Relaxed structures: CuZn2AlTe4

In CuZn2AlTe4, every Cu atom was replaced by Ag or Au. Each began in the structure of CuZn2AlTe4, and the atoms and the lattice relaxed within its symmetry.

CuZn2AlTe4 (I-42m), relaxed in PBEsol (our DFT code):
{"group": "I-42m", "cell": {"a": 6.03, "c": 12.039}, "sites": [["Al", "2b", 0, 0, 0.5], ["Cu", "2a", 0, 0, 0], ["Te", "8i", 0.2441, 0.2441, 0.8774], ["Zn", "4d", 0, 0.5, 0.25]]}

CuZn2AlTe4 (I-42m), relaxed in rVV10 (Quantum ESPRESSO):
{"group": "I-42m", "cell": {"a": 6.17, "c": 12.293}, "sites": [["Al", "2b", 0, 0, 0.5], ["Cu", "2a", 0, 0, 0], ["Te", "8i", 0.2465, 0.2465, 0.8777], ["Zn", "4d", 0, 0.5, 0.25]]}

AuZn2AlTe4 (I-42m), relaxed in PBEsol (our DFT code):
{"group": "I-42m", "cell": {"a": 6.138, "c": 12.176}, "sites": [["Al", "2b", 0, 0, 0.5], ["Au", "2a", 0, 0, 0], ["Te", "8i", 0.2448, 0.2448, 0.3727], ["Zn", "4d", 0, 0.5, 0.25]]}

AuZn2AlTe4 (I-42m), relaxed in rVV10 (Quantum ESPRESSO):
{"group": "I-42m", "cell": {"a": 6.291, "c": 12.404}, "sites": [["Al", "2b", 0, 0, 0.5], ["Au", "2a", 0, 0, 0], ["Te", "8i", 0.2421, 0.2421, 0.373], ["Zn", "4d", 0, 0.5, 0.25]]}
